AgH2N (I-4)

This crystal was modelled from LiH2N (I-4) by replacing Li by Ag.

How was it computed?
Structure relaxed by PBEsol in the program VASP. Also run on that structure: the hybrid HSE06 (our DFT code) and r2SCAN (VASP).

Computing times, on virtual CPUs of a shared Intel Xeon (Granite Rapids) server
Method | k-points | One run
PBEsol (VASP) | 7×7×7 | not given
r2SCAN (VASP) | 7×7×7 | not given
HSE06 (our DFT code) | 4×4×4 | 2.3 min on 8 CPUs
One run is the wall time to compute the 16-atom cell from scratch, at fixed geometry with those k-points, plus any analysis of its bands, orbitals and charges, which differs between methods.

The cell's proportions changed by 23% as it relaxed. A machine-learned potential finds that this structure, once disturbed, distorts and gains at least 122 meV per atom.

What does the calculation predict?
Property | Method and value
Band gap (eV) | PBEsol gives 0.06, HSE06 gives 1.17, r2SCAN gives 0.28
Formation energy (eV/atom) | PBEsol gives 0.123
Volume per atom (Å³) | PBEsol gives 10.91

The PBEsol gap is so narrow that the bands may be crossed or inverted. Local-orbital PBEsol in the program SIESTA has no result, as it relaxes the crystal to another structure. The machine-learned potential MACE-MPA-0 has no result, as it relaxes the crystal to another structure.

What is known of its stability?
At 0 K, PBEsol in our DFT code finds it unstable, with imaginary vibration at the zone centre (down to 99i cm⁻¹). In PBEsol it is unstable against its elements.

Where are the atoms?
{"space_group": "I-4 (No. 82)", "abc_angstrom": [5.141, 5.141, 13.212], "angles": [90, 90, 90], "sites": [["H", "8g", 0.2457, 0.4335, 0.1328], ["H", "8g", 0.0419, 0.2112, 0.175], ["Ag", "2d", 0.5, 0, 0.25], ["Ag", "4f", 0.5, 0, 0.0473], ["Ag", "2a", 0, 0, 0], ["N", "8g", 0.217, 0.2363, 0.1386]]}